Crystal record: ZrTi2Co6Ge3 (Immm)

This crystal was modelled from TiCo2Ge (Fm-3m) by replacing 33.3% of the Ti by Zr in an ordered pattern.

Structure relaxed by r2SCAN in a DFT program. Relaxed separately: PBEsol and the machine-learned potential PET-OMat-S.

Computing times, on virtual CPUs of a shared AMD EPYC server
Method | k-points | One run
r2SCAN | 8×8×8 | 3.3 min on 2 CPUs
PBEsol | 8×8×8 | 1.9 min on 2 CPUs
r2SCAN+rVV10 | 8×8×8 | 84 s on 2 CPUs
PET-OMat-S | n/a | under 1 s on 1 CPU
PBEsol+DMFT (w2dynamics) | 8×8×8 | not given
One run is the wall time to compute the 12-atom cell from scratch, at fixed geometry with those k-points, plus any analysis of its bands, orbitals and charges, which differs between methods. DMFT's k-points and times are for primitive cells, which can have fewer atoms, and one run covers its bands and all the iterations of its loop.

r2SCAN tends to overstate a metal's moments. Bulk ZrTi2Co6Ge3 was computed with parallel spins. At its relaxed geometry under PBEsol, one antiparallel start ends about 25 meV per magnetic atom higher, and no other order was tried. The k-mesh alone can make changes of about 3% in the density of states, so its trend here is hardly resolved.

Property | r2SCAN | PBEsol | PET-OMat-S
Formation energy (eV/atom) | −0.486 | −0.522 | −0.470
Spin moment per atom (μB) | 0.50 | 0.49 | n/a
Volume per atom (Å³) | 12.74 | 12.47 | 12.95
Bulk modulus (GPa) | n/a | 200 | 171

It has no band gap in r2SCAN. The hybrid HSE06 in a DFT program has no result, as its electronic state failed the program's own checks. The hybrid HISS in a DFT program has no result, as its electronic state failed the program's own checks. Dynamical mean-field theory (PBEsol+DMFT in w2dynamics; U = 7.3 eV and J = 0.88 eV on Co d; U = 3.7 eV and J = 0.57 eV on Ti d) describes the paramagnet at 600 K. Such results depend on U and J. The paramagnet is a metal whose quasiparticles are damped, so its mass enhancement is rough. It has a mass enhancement of 1.9 and no large unscreened d moment.

At 0 K, r2SCAN finds no imaginary vibration at the zone centre. Its r2SCAN energy of mixing from TiCo2Ge and ZrCo2Ge in the Fm-3m structure is +11 meV/atom.

The crystal is orthorhombic (Immm). Its primitive cell in POSCAR format:
ZrTi2Co6Ge3
1.0
-2.0768 2.937 -2.0768
4.1712 0 -4.1712
-4.168 -5.8819 0.0033
Zr Ti Co Ge
1 2 6 3
Direct
0 0 0
0.3325 0.3325 0.6649
0.6675 0.6675 0.3351
0.5 0.7361 0
0.8294 0.0854 0.6588
0.1706 0.4266 0.3412
0.5 0.2639 0
0.8294 0.5734 0.6588
0.1706 0.9146 0.3412
0 0.5 0
0.3325 0.8325 0.665
0.6675 0.1675 0.335